Th2NAsO (P2/m)

This crystal was derived from Th2NAsO (P3m1) by rearranging the N and O atoms into a pattern of space group P2/m.

PBEsol: plane-wave DFT (our DFT code), gave the structure
HSE06: hybrid DFT (our DFT code), at the PBEsol geometry
SevenNet-l3i5: machine-learned potential, relaxed for itself

Computing times, on virtual CPUs of a shared AMD EPYC server
Method | k-points | One run
PBEsol (our DFT code) | 4×7×4 | 34 s on 1 CPU
TASK (VASP) | 4×7×4 | not given
r2SCAN (VASP) | 4×7×4 | not given
r2SCANh (our DFT code) | 2×4×2 | 85 s on 1 CPU
HSE06 (our DFT code) | 3×4×3 | 98 s on 1 CPU
SevenNet-l3i5 | n/a | under 1 s on 1 CPU
One run is the wall time to compute the 10-atom cell from scratch, at fixed geometry with those k-points, plus any analysis of its bands, orbitals and charges, which differs between methods. Semilocal runs correct the energies, forces and stresses of HSE06 (our DFT code) for a coarse k-mesh, and a single run's time leaves them out.

Spin-orbit coupling is left out of the properties listed below, though the crystal holds Th. The HSE06 k-mesh is coarse, which can put its gap about 0.1 eV off.

The crystal is monoclinic (P2/m). Its primitive cell in JSON:
{"lattice_angstrom": [[0.0, 6.9498, 0.0038], [4.0106, 0.0, 0.0], [0.0, -0.0038, -6.9506]], "species": ["N", "N", "O", "O", "As", "As", "Th", "Th", "Th", "Th"], "fractional": [[0.3351, 0.0, 0.9125], [0.9983, 0.0, 0.6656], [0.8315, 0.5, 0.9121], [0.5019, 0.5, 0.666], [0.1667, 0.5, 0.2891], [0.6667, 0.0, 0.2891], [0.0049, 0.0, 0.0034], [0.4952, 0.5, 0.0111], [0.3285, 0.0, 0.5748], [0.8381, 0.5, 0.5671]]}

Property | Method and value
Band gap (eV) | PBEsol gives 0.57, HSE06 gives 1.24
Formation energy (eV/atom) | PBEsol gives −2.319, SevenNet-l3i5 gives −2.315
Volume per atom (Å³) | PBEsol gives 19.37, SevenNet-l3i5 gives 20.03
Bulk modulus (GPa) | PBEsol gives 138, SevenNet-l3i5 gives 125

In PBEsol the gap is indirect; the valence edge is mainly As p and Th f; the conduction edge is mainly Th f and Th d.

A sample of this composition has been made, with a cell that fits P-3m1 (quoted by Wikipedia, Arsenide nitride (n.d.), quoting Benz et al., 1969).

At 0 K, PBEsol finds no imaginary vibration at the zone centre.